Relaxed structures: Ge2SiN4

In Ge2SiN4, every Ge atom was replaced by Zr or Hf. Each began in the structure of Ge2SiN4, and the atoms and the lattice relaxed within its symmetry.

Hf2SiN4 (Imma), held on the lattice of Ge2SiN4, relaxed in PBEsol (VASP):
{"group": "Imma", "cell": {"a": 5.688, "b": 5.715, "c": 8.072}, "sites": [["Hf", "4a", 0, 0, 0], ["Hf", "4e", 0, 0.25, 0.626], ["N", "8h", 0, 0.0422, 0.2502], ["N", "8i", 0.2479, 0.25, 0.027], ["Si", "4c", 0.25, 0.25, 0.25]]}
